Relaxed structures: Nb2IrPdSi2

In Nb2IrPdSi2, one Si atom in 8 (site 1 of 2) was replaced by Zn, Ge or As. All runs used one cell of 24 atoms, in which the atoms and the lattice relaxed.

Nb2IrPdSi2 (Pmc21), relaxed in PBEsol:
{"group": "Pmc2_1", "cell": {"a": 3.773, "b": 7.323, "c": 6.384}, "sites": [["Ir", "2a", 0, 0.1912, 0.645], ["Nb", "2a", 0, 0.4212, 0.0285], ["Nb", "2b", 0.5, 0.0798, 0.9726], ["Pd", "2b", 0.5, 0.3128, 0.351], ["Si", "2a", 0, 0.1198, 0.2674], ["Si", "2b", 0.5, 0.3739, 0.7356]]}

Nb2IrPdSi2 (Pmc21), relaxed in HSE06:
{"group": "Pmc2_1", "cell": {"a": 3.759, "b": 7.327, "c": 6.421}, "sites": [["Ir", "2a", 0, 0.1914, 0.6443], ["Nb", "2a", 0, 0.4187, 0.0282], ["Nb", "2b", 0.5, 0.0817, 0.9733], ["Pd", "2b", 0.5, 0.3132, 0.3514], ["Si", "2a", 0, 0.1185, 0.2685], ["Si", "2b", 0.5, 0.3738, 0.7344]]}

Zn substituting for Si (site 1 of 2) in Nb2IrPdSi2 (Pmc21), 1 in 8, relaxed in r2SCAN:
24
Lattice="-3.7801 -0.0081 -6.4288 3.7801 -0.0081 -6.4288 3.7801 -7.3874 -0.0094" pbc="T T T"
Si 0.001 -0.902 -11.365
Si 1.89 -4.629 -11.198
Ir 3.762 -6.003 -10.587
Nb 0.036 -3.128 -9.827
Nb 1.89 -0.607 -9.486
Pd 1.89 -5.079 -8.706
Si 3.773 -6.5 -8.162
Si 1.89 -2.747 -7.925
Ir 0.022 -1.364 -7.34
Ir 3.758 -1.364 -7.34
Nb 0.039 -4.268 -6.614
Nb 3.741 -4.268 -6.614
Nb 1.89 -6.805 -6.268
Nb 5.67 -6.816 -6.267
Pd -1.89 -2.313 -5.481
Pd 1.89 -2.32 -5.442
Si -0.001 -0.894 -4.936
Si 1.89 -4.636 -4.698
Ir 3.798 -5.995 -4.159
Nb -0.036 -3.12 -3.398
Nb 1.89 -0.596 -3.014
Pd 1.89 -5.165 -2.286
Si 3.787 -6.492 -1.733
Zn 1.89 -2.833 -1.557

Zn substituting for Si (site 1 of 2) in Nb2IrPdSi2 (Pmc21), 1 in 8, relaxed in PBEsol:
24
Lattice="-3.7722 -0.0055 -6.3797 3.7722 -0.0055 -6.3797 3.7722 -7.3542 -0.0064" pbc="T T T"
Si 0 -0.898 -11.269
Si 1.886 -4.602 -11.118
Ir 3.755 -5.968 -10.509
Nb 0.033 -3.12 -9.752
Nb 1.886 -0.594 -9.406
Pd 1.886 -5.056 -8.637
Si 3.765 -6.464 -8.09
Si 1.886 -2.736 -7.871
Ir 0.02 -1.361 -7.284
Ir 3.752 -1.361 -7.284
Nb 0.033 -4.237 -6.566
Nb 3.74 -4.237 -6.566
Nb 1.886 -6.779 -6.212
Nb 5.658 -6.789 -6.213
Pd -1.886 -2.295 -5.436
Pd 1.886 -2.305 -5.4
Si 0 -0.892 -4.89
Si 1.886 -4.609 -4.671
Ir 3.789 -5.962 -4.129
Nb -0.033 -3.114 -3.372
Nb 1.886 -0.584 -2.986
Pd 1.886 -5.143 -2.265
Si 3.78 -6.458 -1.711
Zn 1.886 -2.817 -1.555

Zn substituting for Si (site 1 of 2) in Nb2IrPdSi2 (Pmc21), 1 in 8, relaxed in HSE06:
24
Lattice="-3.762 -0.0085 -6.4158 3.762 -0.0085 -6.4158 3.762 -7.3616 -0.0099" pbc="T T T"
Si 0.002 -0.896 -11.342
Si 1.881 -4.61 -11.18
Ir 3.742 -5.981 -10.561
Nb 0.047 -3.114 -9.81
Nb 1.881 -0.609 -9.471
Pd 1.881 -5.063 -8.69
Si 3.756 -6.479 -8.142
Si 1.881 -2.739 -7.909
Ir 0.025 -1.359 -7.323
Ir 3.737 -1.359 -7.323
Nb 0.047 -4.26 -6.596
Nb 3.715 -4.26 -6.596
Nb 1.881 -6.778 -6.258
Nb 5.643 -6.788 -6.257
Pd -1.881 -2.306 -5.478
Pd 1.881 -2.309 -5.428
Si -0.002 -0.888 -4.927
Si 1.881 -4.619 -4.687
Ir 3.782 -5.972 -4.145
Nb -0.047 -3.105 -3.394
Nb 1.881 -0.594 -3.009
Pd 1.881 -5.153 -2.287
Si 3.768 -6.471 -1.726
Zn 1.881 -2.829 -1.558

Ge substituting for Si (site 1 of 2) in Nb2IrPdSi2 (Pmc21), 1 in 8, relaxed in r2SCAN:
24
Lattice="-3.7942 -0.0032 -6.4368 3.7942 -0.0032 -6.4368 3.7942 -7.3718 -0.0037" pbc="T T T"
Si -0.001 -0.884 -11.382
Si 1.897 -4.623 -11.184
Ir 3.785 -5.974 -10.593
Nb 0.044 -3.103 -9.849
Nb 1.897 -0.607 -9.489
Pd 1.897 -5.068 -8.705
Si 3.787 -6.49 -8.166
Si 1.897 -2.755 -7.928
Ir 0.03 -1.376 -7.358
Ir 3.765 -1.376 -7.358
Nb 0.025 -4.283 -6.615
Nb 3.769 -4.283 -6.615
Nb 1.897 -6.769 -6.265
Nb 5.691 -6.786 -6.263
Pd -1.897 -2.299 -5.48
Pd 1.897 -2.317 -5.451
Si 0.001 -0.88 -4.945
Si 1.897 -4.625 -4.712
Ir 3.803 -5.971 -4.156
Nb -0.044 -3.1 -3.412
Nb 1.897 -0.574 -3.047
Pd 1.897 -5.124 -2.276
Si 3.801 -6.487 -1.729
Ge 1.897 -2.781 -1.548

Ge substituting for Si (site 1 of 2) in Nb2IrPdSi2 (Pmc21), 1 in 8, relaxed in PBEsol:
24
Lattice="-3.7857 -0.0037 -6.388 3.7857 -0.0037 -6.388 3.7857 -7.3395 -0.0043" pbc="T T T"
Si -0.001 -0.885 -11.287
Si 1.893 -4.6 -11.107
Ir 3.778 -5.944 -10.516
Nb 0.039 -3.102 -9.775
Nb 1.893 -0.596 -9.412
Pd 1.893 -5.051 -8.638
Si 3.778 -6.458 -8.096
Si 1.893 -2.749 -7.879
Ir 0.028 -1.377 -7.304
Ir 3.757 -1.377 -7.304
Nb 0.02 -4.254 -6.568
Nb 3.766 -4.254 -6.568
Nb 5.679 -6.764 -6.213
Nb 1.893 -6.749 -6.214
Pd -1.893 -2.285 -5.435
Pd 1.893 -2.301 -5.413
Si 0.001 -0.882 -4.899
Si 1.893 -4.6 -4.688
Ir 3.794 -5.941 -4.128
Nb -0.039 -3.098 -3.387
Nb 1.893 -0.566 -3.019
Pd 1.893 -5.105 -2.26
Si 3.793 -6.454 -1.708
Ge 1.893 -2.771 -1.544

Ge substituting for Si (site 1 of 2) in Nb2IrPdSi2 (Pmc21), 1 in 8, relaxed in HSE06:
24
Lattice="-3.7724 -0.003 -6.4251 3.7724 -0.003 -6.4251 3.7724 -7.344 -0.0035" pbc="T T T"
Si -0.001 -0.875 -11.359
Si 1.886 -4.598 -11.166
Ir 3.761 -5.946 -10.572
Nb 0.047 -3.083 -9.83
Nb 1.886 -0.61 -9.475
Pd 1.886 -5.052 -8.692
Si 3.765 -6.47 -8.15
Si 1.886 -2.748 -7.913
Ir 0.03 -1.375 -7.342
Ir 3.742 -1.375 -7.342
Nb 0.029 -4.275 -6.604
Nb 3.744 -4.275 -6.604
Nb 5.659 -6.755 -6.251
Nb 1.886 -6.737 -6.256
Pd -1.886 -2.287 -5.477
Pd 1.886 -2.306 -5.44
Si 0.001 -0.872 -4.934
Si 1.886 -4.606 -4.702
Ir 3.784 -5.943 -4.147
Nb -0.047 -3.08 -3.405
Nb 1.886 -0.579 -3.039
Pd 1.886 -5.108 -2.273
Si 3.78 -6.468 -1.725
Ge 1.886 -2.776 -1.547

As substituting for Si (site 1 of 2) in Nb2IrPdSi2 (Pmc21), 1 in 8, relaxed in r2SCAN:
24
Lattice="-3.7979 -0.0077 -6.4415 3.7979 -0.0077 -6.4415 3.7979 -7.3651 -0.0089" pbc="T T T"
Si -0.004 -0.887 -11.389
Si 1.899 -4.629 -11.175
Ir 3.79 -5.975 -10.609
Nb 0.059 -3.101 -9.86
Nb 1.899 -0.619 -9.497
Pd 1.899 -5.072 -8.701
Si 3.788 -6.49 -8.18
Si 1.899 -2.763 -7.92
Ir 0.027 -1.378 -7.37
Ir 3.771 -1.378 -7.37
Nb -0.004 -4.291 -6.628
Nb 3.802 -4.291 -6.628
Nb 1.899 -6.758 -6.268
Nb 5.697 -6.78 -6.269
Pd -1.899 -2.289 -5.475
Pd 1.899 -2.323 -5.452
Si 0.004 -0.879 -4.948
Si 1.899 -4.625 -4.734
Ir 3.806 -5.968 -4.168
Nb -0.059 -3.093 -3.419
Nb 1.899 -0.588 -3.047
Pd 1.899 -5.131 -2.295
Si 3.808 -6.482 -1.738
As 1.899 -2.776 -1.564

As substituting for Si (site 1 of 2) in Nb2IrPdSi2 (Pmc21), 1 in 8, relaxed in PBEsol:
24
Lattice="-3.7901 -0.0092 -6.3889 3.7901 -0.0092 -6.3889 3.7901 -7.3324 -0.0107" pbc="T T T"
Si -0.004 -0.892 -11.286
Si 1.895 -4.608 -11.093
Ir 3.783 -5.947 -10.527
Nb 0.048 -3.103 -9.779
Nb 1.895 -0.607 -9.413
Pd 1.895 -5.055 -8.63
Si 3.78 -6.458 -8.106
Si 1.895 -2.757 -7.87
Ir 0.025 -1.381 -7.311
Ir 3.765 -1.381 -7.311
Nb -0.011 -4.259 -6.579
Nb 3.801 -4.259 -6.579
Nb 5.685 -6.759 -6.22
Nb 1.895 -6.741 -6.215
Pd -1.895 -2.277 -5.424
Pd 1.895 -2.308 -5.414
Si 0.004 -0.882 -4.897
Si 1.895 -4.601 -4.712
Ir 3.797 -5.938 -4.138
Nb -0.048 -3.094 -3.39
Nb 1.895 -0.579 -3.018
Pd 1.895 -5.109 -2.279
Si 3.8 -6.449 -1.717
As 1.895 -2.766 -1.556

As substituting for Si (site 1 of 2) in Nb2IrPdSi2 (Pmc21), 1 in 8, relaxed in HSE06:
24
Lattice="-3.7748 -0.0077 -6.4312 3.7748 -0.0077 -6.4312 3.7748 -7.3351 -0.009" pbc="T T T"
Si -0.005 -0.877 -11.369
Si 1.887 -4.602 -11.153
Ir 3.766 -5.945 -10.59
Nb 0.061 -3.079 -9.843
Nb 1.887 -0.622 -9.484
Pd 1.887 -5.057 -8.687
Si 3.765 -6.47 -8.166
Si 1.887 -2.756 -7.906
Ir 0.025 -1.38 -7.358
Ir 3.75 -1.38 -7.358
Nb -0.009 -4.282 -6.621
Nb 3.784 -4.282 -6.621
Nb 1.887 -6.725 -6.259
Nb 5.662 -6.744 -6.258
Pd -1.887 -2.274 -5.473
Pd 1.887 -2.311 -5.444
Si 0.005 -0.869 -4.938
Si 1.887 -4.604 -4.729
Ir 3.783 -5.937 -4.159
Nb -0.061 -3.071 -3.412
Nb 1.887 -0.598 -3.038
Pd 1.887 -5.111 -2.294
Si 3.785 -6.463 -1.735
As 1.887 -2.769 -1.559
